Relaxed structures: Pt3Ir2Al

In Pt3Ir2Al, a fraction x of the Al atoms was replaced by Co. Every composition used one cell of 12 atoms with 2 of these sites, and the atoms and the lattice relaxed.

Pt3Ir2Al (Cmmm), relaxed in r2SCAN (our DFT code):
{"group": "Cmmm", "cell": {"a": 3.862, "b": 11.634, "c": 7.811}, "sites": [["Al", "4j", 0, 0.1546, 0.5], ["Ir", "2b", 0, 0.5, 0], ["Ir", "2c", 0, 0.5, 0.5], ["Ir", "4i", 0, 0.169, 0], ["Pt", "4k", 0, 0, 0.2495], ["Pt", "8n", 0, 0.3299, 0.2601]]}

Pt3Ir2Al (Cmmm), relaxed in N12 (VASP):
{"group": "Cmmm", "cell": {"a": 3.855, "b": 11.631, "c": 7.776}, "sites": [["Al", "4j", 0, 0.1536, 0.5], ["Ir", "2b", 0, 0.5, 0], ["Ir", "2c", 0, 0.5, 0.5], ["Ir", "4i", 0, 0.1691, 0], ["Pt", "4k", 0, 0, 0.249], ["Pt", "8n", 0, 0.3298, 0.2606]]}

Pt6Ir4AlCo (Amm2), spin-polarized, not the ground state, relaxed in PBEsol (our DFT code):
{"group": "Amm2", "cell": {"a": 7.707, "b": 3.844, "c": 11.537}, "sites": [["Al", "2b", 0.5, 0, 0.8343], ["Co", "2b", 0.5, 0, 0.1599], ["Ir", "2a", 0, 0, 0.168], ["Ir", "2a", 0, 0, 0.4993], ["Ir", "2a", 0, 0, 0.8337], ["Ir", "2b", 0.5, 0, 0.5028], ["Pt", "4c", 0.2547, 0, 0.0005], ["Pt", "4c", 0.2571, 0, 0.3315], ["Pt", "4c", 0.2578, 0, 0.6689]]}

Pt6Ir4AlCo (Amm2), spin-polarized, not the ground state, relaxed in N12 (VASP):
{"group": "Amm2", "cell": {"a": 7.707, "b": 3.854, "c": 11.562}, "sites": [["Al", "2b", 0.5, 0, 0.8352], ["Co", "2b", 0.5, 0, 0.159], ["Ir", "2a", 0, 0, 0.1682], ["Ir", "2a", 0, 0, 0.4995], ["Ir", "2a", 0, 0, 0.8337], ["Ir", "2b", 0.5, 0, 0.5025], ["Pt", "4c", 0.2548, 0, 0.0005], ["Pt", "4c", 0.2578, 0, 0.3312], ["Pt", "4c", 0.2592, 0, 0.6693]]}

Pt6Ir4AlCo (Amm2), spin-polarized, not the ground state, relaxed in HSE06 (our DFT code) (doubtful):
{"group": "Amm2", "cell": {"a": 7.828, "b": 3.855, "c": 11.56}, "sites": [["Al", "2b", 0.5, 0, 0.8422], ["Co", "2b", 0.5, 0, 0.1617], ["Ir", "2a", 0, 0, 0.1677], ["Ir", "2a", 0, 0, 0.5016], ["Ir", "2a", 0, 0, 0.8314], ["Ir", "2b", 0.5, 0, 0.4974], ["Pt", "4c", 0.2517, 0, 0.9996], ["Pt", "4c", 0.2539, 0, 0.3317], ["Pt", "4c", 0.257, 0, 0.6677]]}

Pt3Ir2Co (Cmmm), spin-polarized, relaxed in PBEsol (our DFT code):
{"group": "Cmmm", "cell": {"a": 3.832, "b": 11.492, "c": 7.655}, "sites": [["Co", "4j", 0, 0.1674, 0.5], ["Ir", "2b", 0, 0.5, 0], ["Ir", "2c", 0, 0.5, 0.5], ["Ir", "4i", 0, 0.1668, 0], ["Pt", "4k", 0, 0, 0.2569], ["Pt", "8n", 0, 0.3319, 0.2578]]}

Pt3Ir2Co (Cmmm), spin-polarized, relaxed in N12 (VASP):
{"group": "Cmmm", "cell": {"a": 3.842, "b": 11.515, "c": 7.657}, "sites": [["Co", "4j", 0, 0.1663, 0.5], ["Ir", "2b", 0, 0.5, 0], ["Ir", "2c", 0, 0.5, 0.5], ["Ir", "4i", 0, 0.1669, 0], ["Pt", "4k", 0, 0, 0.2571], ["Pt", "8n", 0, 0.3317, 0.2586]]}
